Relaxed structures: AlB5N6

Hydrostatic pressure was applied to AlB5N6. The atoms and the lattice relaxed at each pressure.

AlB5N6 (P-6m2), unstable to distortion according to a learned potential, relaxed in PBE+D3(BJ) (GPAW):
{"group": "P-6m2", "cell": {"a": 2.648, "c": 19.452}, "sites": [["Al", "1a", 0, 0, 0], ["B", "1d", "1/3", "2/3", 0.5], ["B", "2g", 0, 0, 0.332], ["B", "2h", "1/3", "2/3", 0.1644], ["N", "1c", "1/3", "2/3", 0], ["N", "1f", "2/3", "1/3", 0.5], ["N", "2h", "1/3", "2/3", 0.332], ["N", "2i", "2/3", "1/3", 0.1647]]}

AlB5N6 (P-6m2), unstable to distortion according to a learned potential, relaxed in LDA (VASP):
{"group": "P-6m2", "cell": {"a": 2.629, "c": 19.115}, "sites": [["Al", "1a", 0, 0, 0], ["B", "1d", "1/3", "2/3", 0.5], ["B", "2g", 0, 0, 0.3337], ["B", "2h", "1/3", "2/3", 0.1673], ["N", "1c", "1/3", "2/3", 0], ["N", "1f", "2/3", "1/3", 0.5], ["N", "2h", "1/3", "2/3", 0.3337], ["N", "2i", "2/3", "1/3", 0.1675]]}

AlB5N6 (P-6m2), at 0.5 GPa, relaxed in PBE+D3(BJ) (GPAW):
{"group": "P-6m2", "cell": {"a": 2.646, "c": 19.164}, "sites": [["Al", "1a", 0, 0, 0], ["B", "1d", "1/3", "2/3", 0.5], ["B", "2g", 0, 0, 0.3324], ["B", "2h", "1/3", "2/3", 0.1649], ["N", "1c", "1/3", "2/3", 0], ["N", "1f", "2/3", "1/3", 0.5], ["N", "2h", "1/3", "2/3", 0.3324], ["N", "2i", "2/3", "1/3", 0.1652]]}

AlB5N6 (P-6m2), at 0.5 GPa, relaxed in LDA (VASP):
{"group": "P-6m2", "cell": {"a": 2.627, "c": 18.836}, "sites": [["Al", "1a", 0, 0, 0], ["B", "1d", "1/3", "2/3", 0.5], ["B", "2g", 0, 0, 0.3338], ["B", "2h", "1/3", "2/3", 0.1674], ["N", "1c", "1/3", "2/3", 0], ["N", "1f", "2/3", "1/3", 0.5], ["N", "2h", "1/3", "2/3", 0.3338], ["N", "2i", "2/3", "1/3", 0.1676]]}

AlB5N6 (P-6m2), at 1 GPa, relaxed in PBE+D3(BJ) (GPAW):
{"group": "P-6m2", "cell": {"a": 2.645, "c": 18.919}, "sites": [["Al", "1a", 0, 0, 0], ["B", "1d", "1/3", "2/3", 0.5], ["B", "2g", 0, 0, 0.3324], ["B", "2h", "1/3", "2/3", 0.165], ["N", "1c", "1/3", "2/3", 0], ["N", "1f", "2/3", "1/3", 0.5], ["N", "2h", "1/3", "2/3", 0.3324], ["N", "2i", "2/3", "1/3", 0.1653]]}

AlB5N6 (P-6m2), at 1 GPa, relaxed in LDA (VASP):
{"group": "P-6m2", "cell": {"a": 2.626, "c": 18.598}, "sites": [["Al", "1a", 0, 0, 0], ["B", "1d", "1/3", "2/3", 0.5], ["B", "2g", 0, 0, 0.3337], ["B", "2h", "1/3", "2/3", 0.1674], ["N", "1c", "1/3", "2/3", 0], ["N", "1f", "2/3", "1/3", 0.5], ["N", "2h", "1/3", "2/3", 0.3337], ["N", "2i", "2/3", "1/3", 0.1676]]}

AlB5N6 (P-6m2), at 2 GPa, relaxed in PBE+D3(BJ) (GPAW):
{"group": "P-6m2", "cell": {"a": 2.643, "c": 18.515}, "sites": [["Al", "1a", 0, 0, 0], ["B", "1d", "1/3", "2/3", 0.5], ["B", "2g", 0, 0, 0.3326], ["B", "2h", "1/3", "2/3", 0.1656], ["N", "1c", "1/3", "2/3", 0], ["N", "1f", "2/3", "1/3", 0.5], ["N", "2h", "1/3", "2/3", 0.3326], ["N", "2i", "2/3", "1/3", 0.1659]]}

AlB5N6 (P-6m2), at 2 GPa, relaxed in LDA (VASP):
{"group": "P-6m2", "cell": {"a": 2.624, "c": 18.213}, "sites": [["Al", "1a", 0, 0, 0], ["B", "1d", "1/3", "2/3", 0.5], ["B", "2g", 0, 0, 0.3337], ["B", "2h", "1/3", "2/3", 0.1673], ["N", "1c", "1/3", "2/3", 0], ["N", "1f", "2/3", "1/3", 0.5], ["N", "2h", "1/3", "2/3", 0.3337], ["N", "2i", "2/3", "1/3", 0.1676]]}
